Orthorhombic RhAgCu5Al from first principles

The starting structure is that of Cu3Al (Pmmn), with 1/2 of the Al replaced by Rh and 1/6 of the Cu replaced by Ag in one ordered arrangement.

How was it computed?
r2SCAN: meta-GGA DFT (VASP), gave the structure
SevenNet-l3i5: machine-learned potential, relaxed for itself

Computing times, on virtual CPUs of a shared Intel Xeon server
Method | k-points | One run
r2SCAN (VASP) | 8×7×8 | not given
r2SCAN (GPAW) | 8×7×8 | 2.6 min on 8 CPUs
SevenNet-l3i5 | n/a | under 1 s on 1 CPU
PBEsol+DMFT (w2dynamics) | 8×8×6 | not given
One run is the wall time to compute the 8-atom cell from scratch, at fixed geometry with those k-points, plus any analysis of its bands, orbitals and charges, which differs between methods. DMFT's k-points and times are for primitive cells, which can have fewer atoms, and one run covers its bands and all the iterations of its loop.

The density of states is a broadened average over interpolated bands, and can be 20% or more from the value at the Fermi level itself. The k-mesh alone can make changes of about 3% in the density of states, so its trend here is hardly resolved.

What does the calculation predict?
Property | r2SCAN | SevenNet-l3i5
Formation energy (eV/atom) | −0.023 | −0.044
Volume per atom (Å³) | 12.83 | 13.27
Bulk modulus (GPa) | n/a | 147
Density of states at E_F (states/eV per atom) | 0.38 | n/a

It has no band gap in r2SCAN, and the states at the Fermi level are mainly Rh d and Cu d. Dynamical mean-field theory (PBEsol+DMFT in w2dynamics; U = 4.5 eV and J = 0.67 eV on Rh d) describes the paramagnet at 600 K. Such results depend on U and J. The paramagnet is a Fermi liquid. It has a mass enhancement of 1.1 and no large unscreened d moment.

What is known of its stability?
At 0 K, SevenNet-l3i5 finds no imaginary vibration in a supercell of 64 atoms.

Where are the atoms?
Orthorhombic, Pmm2 (No. 25), with a = 4.261 Å, b = 5.414 Å, c = 4.449 Å
Al 1a (0, 0, 0.669)
Cu 1c (1/2, 0, 0.326), 2g (0, 0.235, 0.177), 2h (1/2, 0.234, 0.829)
Rh 1d (1/2, 1/2, 0.306)
Ag 1b (0, 1/2, 0.688)